Relaxed structures: NaScGe2O6

Films of NaScGe2O6 with (001) faces were cut to different thicknesses. Each has the bulk's composition, and bare surfaces. The in-plane lattice was held at the bulk's, and all atoms relaxed.

NaScGe2O6 (C2/c), relaxed in HSE06:
{"group": "C2/c", "cell": {"a": 10.255, "b": 9.173, "c": 5.617, "beta": 108.09}, "sites": [["Ge", "8f", 0.2107, 0.0909, 0.2586], ["Na", "4e", 0, 0.2018, 0.75], ["O", "8f", 0.1105, 0.42, 0.6375], ["O", "8f", 0.1405, 0.2621, 0.1974], ["O", "8f", 0.1416, 0.001, 0.4693], ["Sc", "4e", 0, 0.4008, 0.25]]}

NaScGe2O6 (C2/c), relaxed in PBEsol:
{"group": "C2/c", "cell": {"a": 10.238, "b": 9.121, "c": 5.586, "beta": 107.37}, "sites": [["Ge", "8f", 0.2122, 0.092, 0.2628], ["Na", "4e", 0, 0.1967, 0.75], ["O", "8f", 0.1085, 0.4186, 0.6366], ["O", "8f", 0.1391, 0.0079, 0.4793], ["O", "8f", 0.1421, 0.265, 0.1933], ["Sc", "4e", 0, 0.4009, 0.25]]}

NaScGe2O6 (C2/c), relaxed in r2SCAN:
{"group": "C2/c", "cell": {"a": 10.212, "b": 9.133, "c": 5.583, "beta": 107.46}, "sites": [["Ge", "8f", 0.2106, 0.0917, 0.2586], ["Na", "4e", 0, 0.1976, 0.75], ["O", "8f", 0.1104, 0.4185, 0.6379], ["O", "8f", 0.1397, 0.0091, 0.4776], ["O", "8f", 0.1408, 0.2635, 0.188], ["Sc", "4e", 0, 0.401, 0.25]]}

NaScGe2O6 (C2/c), relaxed in r2SCAN+D3(BJ)-ATM:
{"group": "C2/c", "cell": {"a": 10.174, "b": 9.091, "c": 5.556, "beta": 107.12}, "sites": [["Ge", "8f", 0.2106, 0.0921, 0.2587], ["Na", "4e", 0, 0.1956, 0.75], ["O", "8f", 0.1103, 0.4176, 0.6378], ["O", "8f", 0.1392, 0.0131, 0.4822], ["O", "8f", 0.141, 0.2642, 0.1833], ["Sc", "4e", 0, 0.4012, 0.25]]}

The (001) surface of NaScGe2O6 (C2/c), 5.3 Å film, relaxed in HSE06:
20
Lattice="6.8788 0.0132 0 -0.7789 6.8345 0 0 0 18.1079" pbc="T T F"
O 4.94 1.286 6.456
O 3.479 3.804 7.112
Ge 4.929 2.757 7.244
Na 4.245 6.086 7.226
O 6.449 3.662 7.29
Sc 1.494 3.731 7.616
O 1.947 1.619 7.928
O 1.62 5.635 8.349
Ge 1.358 0.141 8.712
O 5.804 6.711 8.991
O 4.68 2.372 9.117
Ge 3.026 2.095 9.396
O 1.985 3.436 9.759
O 2.437 0.617 10.18
Sc 2.111 5.339 10.492
O 4.035 5.422 10.818
Na 6.239 2.998 10.882
Ge 5.554 6.326 10.864
O 0.126 5.266 10.996
O 6.323 0.963 11.652

The (001) surface of NaScGe2O6 (C2/c), 5.3 Å film, relaxed in PBEsol:
20
Lattice="6.8557 0.0002 0 -0.7891 6.8102 0 0 0 18.1079" pbc="T T F"
O 4.927 1.253 6.432
O 3.455 3.781 7.123
Ge 4.915 2.725 7.234
O 6.428 3.655 7.286
Na 4.184 6.046 7.262
Sc 1.485 3.711 7.626
O 1.948 1.602 7.901
O 1.637 5.614 8.353
Ge 1.341 0.131 8.721
O 5.735 6.681 8.978
O 4.696 2.349 9.13
Ge 3.023 2.088 9.387
O 1.939 3.415 9.755
O 2.417 0.617 10.207
Sc 2.09 5.318 10.482
Na 6.247 2.984 10.846
O 4.003 5.375 10.822
Ge 5.517 6.304 10.874
O 0.121 5.248 10.985
O 6.294 0.966 11.676

The (001) surface of NaScGe2O6 (C2/c), 5.3 Å film, relaxed in r2SCAN:
20
Lattice="6.8504 0.0133 0 -0.7755 6.8064 0 0 0 18.1079" pbc="T T F"
O 4.948 1.261 6.463
O 3.471 3.788 7.104
Ge 4.916 2.736 7.244
O 6.417 3.67 7.299
Na 4.222 6.038 7.265
Sc 1.494 3.717 7.61
O 1.954 1.609 7.912
O 1.638 5.619 8.346
Ge 1.348 0.141 8.703
O 5.766 6.684 8.983
O 4.675 2.362 9.125
Ge 3.018 2.086 9.405
O 1.952 3.414 9.762
O 2.412 0.617 10.196
Sc 2.096 5.316 10.498
Na 6.219 3.008 10.843
O 4.024 5.376 10.809
Ge 5.525 6.31 10.864
O 0.119 5.245 11.004
O 6.268 0.979 11.645

The (001) surface of NaScGe2O6 (C2/c), 5.3 Å film, relaxed in r2SCAN+D3(BJ)-ATM:
20
Lattice="6.8222 0.0105 0 -0.775 6.7781 0 0 0 18.1079" pbc="T T F"
O 4.943 1.246 6.46
O 3.455 3.772 7.091
Ge 4.898 2.723 7.235
O 6.385 3.674 7.286
Na 4.21 6.002 7.268
Sc 1.486 3.702 7.606
O 1.946 1.601 7.909
O 1.637 5.597 8.349
Ge 1.338 0.138 8.703
O 5.731 6.649 8.991
O 4.663 2.355 9.117
Ge 3.009 2.078 9.404
O 1.935 3.397 9.759
O 2.401 0.615 10.199
Sc 2.085 5.292 10.502
Na 6.184 3.002 10.84
O 4.009 5.33 10.822
Ge 5.496 6.281 10.872
O 0.117 5.222 11.017
O 6.226 0.98 11.648

The (001) surface of NaScGe2O6 (C2/c), 8.0 Å film, relaxed in HSE06:
30
Lattice="6.8788 0.0132 0 -0.7789 6.8345 0 0 0 20.7734" pbc="T T F"
O 4.961 1.316 6.525
Na 4.346 6.055 6.967
O 3.522 3.873 7.091
Ge 4.905 2.778 7.333
O 1.671 1.621 7.456
O 6.418 3.704 7.481
Sc 1.549 3.615 7.57
O 1.598 5.641 8.329
Ge 1.507 0.3 8.46
O 5.956 6.773 8.986
O 4.664 2.375 9.185
O 1.964 3.428 9.695
O 2.434 0.686 10.065
Ge 3.237 2.289 10.122
Na -0.317 2.783 10.387
Sc 2.002 5.388 10.387
O 4.161 5.288 10.708
Ge 5.661 6.271 10.651
O 0.061 5.124 11.078
O 6.361 0.864 11.589
O 3.703 2.64 11.787
Ge 3.885 4.323 12.313
O 2.301 5.015 12.444
Sc 0.294 4.734 13.204
O 0.601 2.746 13.292
O 5.178 4.638 13.317
Ge 6.733 1.149 13.44
O 0.323 6.723 13.682
Na 3.175 0.958 13.807
O 5.275 1.037 14.248

The (001) surface of NaScGe2O6 (C2/c), 8.0 Å film, relaxed in PBEsol:
30
Lattice="6.8557 0.0002 0 -0.7891 6.8102 0 0 0 20.7734" pbc="T T F"
O 4.967 1.297 6.492
Na 4.316 6.027 7.034
O 3.51 3.861 7.108
Ge 4.891 2.746 7.337
O 1.699 1.615 7.441
O 6.407 3.684 7.525
Sc 1.549 3.603 7.588
O 1.621 5.621 8.326
Ge 1.499 0.295 8.457
O 5.891 6.724 8.949
O 4.66 2.303 9.197
O 1.937 3.414 9.7
O 2.381 0.668 10.104
Ge 3.219 2.269 10.134
Na -0.311 2.785 10.387
Sc 1.992 5.37 10.387
Ge 5.625 6.233 10.639
O 4.131 5.216 10.669
O 0.055 5.09 11.074
O 6.282 0.858 11.577
O 3.677 2.59 11.825
Ge 3.863 4.296 12.317
O 2.283 5.031 12.448
O 0.597 2.752 13.248
Sc 0.287 4.727 13.186
O 5.151 4.648 13.333
Ge 6.696 1.138 13.437
Na 3.166 0.945 13.74
O 0.317 6.704 13.665
O 5.248 1.047 14.281

The (001) surface of NaScGe2O6 (C2/c), 8.0 Å film, relaxed in r2SCAN:
30
Lattice="6.8504 0.0133 0 -0.7755 6.8064 0 0 0 20.7734" pbc="T T F"
O 4.984 1.291 6.543
Na 4.374 6.005 7.037
O 3.524 3.848 7.114
O 1.678 1.611 7.434
Ge 4.899 2.745 7.362
O 6.391 3.703 7.542
Sc 1.554 3.607 7.577
O 1.625 5.628 8.319
Ge 1.499 0.3 8.45
O 5.915 6.73 8.956
O 4.652 2.321 9.209
O 1.949 3.41 9.701
O 2.386 0.681 10.087
Ge 3.22 2.27 10.143
Na -0.302 2.788 10.387
Sc 1.999 5.37 10.387
Ge 5.629 6.24 10.63
O 4.146 5.229 10.686
O 0.057 5.095 11.072
O 6.29 0.862 11.564
O 3.674 2.611 11.817
Ge 3.87 4.303 12.323
O 2.298 5.029 12.454
O 0.612 2.736 13.231
Sc 0.298 4.726 13.197
O 5.151 4.632 13.339
Ge 6.683 1.156 13.411
Na 3.131 0.996 13.736
O 0.311 6.711 13.659
O 5.228 1.074 14.231

The (001) surface of NaScGe2O6 (C2/c), 8.0 Å film, relaxed in r2SCAN+D3(BJ)-ATM:
30
Lattice="6.8222 0.0105 0 -0.775 6.7781 0 0 0 20.7734" pbc="T T F"
O 4.98 1.276 6.545
O 3.513 3.829 7.116
Na 4.366 5.97 7.058
O 1.671 1.602 7.425
Ge 4.883 2.727 7.368
Sc 1.549 3.594 7.578
O 6.363 3.698 7.556
O 1.63 5.608 8.318
Ge 1.49 0.297 8.446
O 5.881 6.696 8.951
O 4.636 2.294 9.212
O 1.936 3.392 9.701
O 2.362 0.676 10.092
Ge 3.205 2.256 10.147
Na -0.3 2.779 10.387
Sc 1.99 5.349 10.387
Ge 5.6 6.211 10.626
O 4.127 5.191 10.681
O 0.052 5.07 11.072
O 6.248 0.858 11.561
O 3.655 2.591 11.822
Ge 3.852 4.281 12.327
O 2.289 5.021 12.456
O 0.622 2.724 13.218
Sc 0.298 4.709 13.195
O 5.127 4.611 13.348
Ge 6.649 1.153 13.406
Na 3.108 1.003 13.715
O 0.305 6.687 13.657
O 5.197 1.082 14.229

The (001) surface of NaScGe2O6 (C2/c), 10.7 Å film, relaxed in HSE06:
40
Lattice="6.8788 0.0132 0 -0.7789 6.8345 0 0 0 23.439" pbc="T T F"
O 5.041 1.369 6.52
O 3.629 3.927 7.129
Na 4.298 6.146 7.14
O 1.865 1.657 7.419
Ge 4.97 2.797 7.377
Sc 1.659 3.633 7.568
O -0.367 3.638 7.653
O 1.678 5.663 8.274
Ge 1.625 0.34 8.419
O 6.832 0.11 8.909
O 4.672 2.352 9.23
O 2.012 3.433 9.706
O 2.449 0.69 10.066
Na -0.271 2.925 10.058
Ge 3.254 2.28 10.168
Sc 2.164 5.4 10.343
O 4.102 5.593 10.371
Ge 5.645 6.309 10.498
O 0.073 5.235 11.013
O 6.42 0.914 11.549
O 3.595 2.446 11.89
O 2.284 4.947 12.426
Ge 3.591 3.886 12.941
O 5.134 4.601 13.068
Sc 0.193 4.782 13.095
Ge -0.118 1.067 13.271
Na 3.407 0.422 13.381
O 0.687 2.657 13.373
O 0.345 6.749 13.733
O 5.343 1.009 14.209
O 3.183 3.25 14.53
Ge 1.511 3.008 15.02
O 0.679 4.518 15.165
O 2.724 6.544 15.786
Sc 0.699 6.549 15.871
O 1.271 1.69 16.019
Ge 5.044 0.563 16.062
Na 4.938 4.049 16.298
O 5.607 6.268 16.31
O 4.974 1.991 16.919

The (001) surface of NaScGe2O6 (C2/c), 10.7 Å film, relaxed in PBEsol:
40
Lattice="6.8557 0.0002 0 -0.7891 6.8102 0 0 0 23.439" pbc="T T F"
O 5.038 1.347 6.469
O 3.605 3.912 7.134
Na 4.24 6.123 7.193
O 1.887 1.645 7.414
Ge 4.948 2.763 7.36
Sc 1.646 3.615 7.58
O -0.364 3.627 7.67
O 1.689 5.637 8.274
Ge 1.61 0.33 8.426
O 6.77 0.088 8.887
O 4.664 2.269 9.219
O 1.98 3.411 9.705
O 2.404 0.667 10.108
Na -0.282 2.907 10.074
Ge 3.239 2.261 10.169
Sc 2.138 5.37 10.345
O 4.074 5.506 10.368
Ge 5.612 6.258 10.502
O 0.072 5.189 11.009
O 6.372 0.911 11.537
O 3.603 2.418 11.902
O 2.258 4.949 12.43
Ge 3.574 3.881 12.937
O 5.112 4.633 13.071
Sc 0.192 4.768 13.094
Ge -0.12 1.068 13.27
O 0.715 2.662 13.331
Na 3.401 0.422 13.365
O 0.35 6.728 13.734
O 5.311 1.06 14.22
O 3.205 3.241 14.552
Ge 1.51 2.998 15.013
O 0.642 4.502 15.165
O 2.694 6.512 15.769
Sc 0.684 6.524 15.859
O 1.233 1.684 16.025
Ge 5.027 0.566 16.079
Na 4.946 4.016 16.246
O 5.58 6.227 16.305
O 4.937 1.982 16.97

The (001) surface of NaScGe2O6 (C2/c), 10.7 Å film, relaxed in r2SCAN:
40
Lattice="6.8504 0.0133 0 -0.7755 6.8064 0 0 0 23.439" pbc="T T F"
O 5.057 1.348 6.522
O 3.63 3.906 7.15
Na 4.282 6.112 7.22
O 1.88 1.645 7.399
Ge 4.964 2.767 7.394
Sc 1.66 3.621 7.569
O -0.362 3.631 7.7
O 1.699 5.647 8.265
Ge 1.62 0.34 8.412
O 6.791 0.111 8.889
O 4.663 2.29 9.241
O 1.999 3.409 9.711
O 2.412 0.682 10.087
Na -0.267 2.915 10.073
Ge 3.243 2.261 10.183
Sc 2.15 5.375 10.345
O 4.09 5.545 10.353
Ge 5.623 6.285 10.486
O 0.07 5.2 11.006
O 6.383 0.925 11.531
O 3.591 2.422 11.908
O 2.278 4.94 12.433
Ge 3.575 3.868 12.953
O 5.108 4.608 13.086
Sc 0.198 4.765 13.094
Ge -0.12 1.072 13.256
Na 3.39 0.418 13.366
O 0.712 2.652 13.352
O 0.348 6.73 13.728
O 5.311 1.057 14.198
O 3.182 3.235 14.55
Ge 1.503 2.993 15.027
O 0.648 4.493 15.174
O 2.71 6.509 15.739
Sc 0.687 6.518 15.87
Ge 5.01 0.58 16.045
O 1.243 1.688 16.04
Na 4.916 4.041 16.219
O 5.568 6.247 16.289
O 4.917 1.999 16.917

The (001) surface of NaScGe2O6 (C2/c), 10.7 Å film, relaxed in r2SCAN+D3(BJ)-ATM:
40
Lattice="6.8222 0.0105 0 -0.775 6.7781 0 0 0 23.439" pbc="T T F"
O 5.054 1.335 6.52
O 3.618 3.888 7.154
Na 4.261 6.083 7.246
O 1.876 1.635 7.394
Ge 4.947 2.749 7.398
Sc 1.653 3.607 7.572
O -0.363 3.626 7.717
O 1.702 5.625 8.267
Ge 1.611 0.338 8.414
O 6.755 0.105 8.889
O 4.644 2.257 9.241
O 1.984 3.388 9.715
O 2.39 0.675 10.098
Na -0.271 2.901 10.083
Ge 3.23 2.248 10.189
Sc 2.134 5.348 10.347
O 4.072 5.493 10.349
Ge 5.594 6.249 10.487
O 0.066 5.167 11.005
O 6.345 0.917 11.529
O 3.587 2.412 11.91
O 2.268 4.93 12.434
Ge 3.562 3.858 12.952
O 5.084 4.613 13.09
Sc 0.201 4.748 13.092
Ge -0.121 1.071 13.25
O 0.719 2.644 13.341
Na 3.38 0.417 13.356
O 0.35 6.708 13.724
O 5.287 1.072 14.198
O 3.176 3.224 14.55
Ge 1.498 2.98 15.025
O 0.632 4.471 15.172
O 2.697 6.47 15.722
Sc 0.681 6.489 15.867
Ge 4.985 0.58 16.041
O 1.233 1.683 16.045
Na 4.895 4.024 16.193
O 5.538 6.219 16.285
O 4.877 1.994 16.919
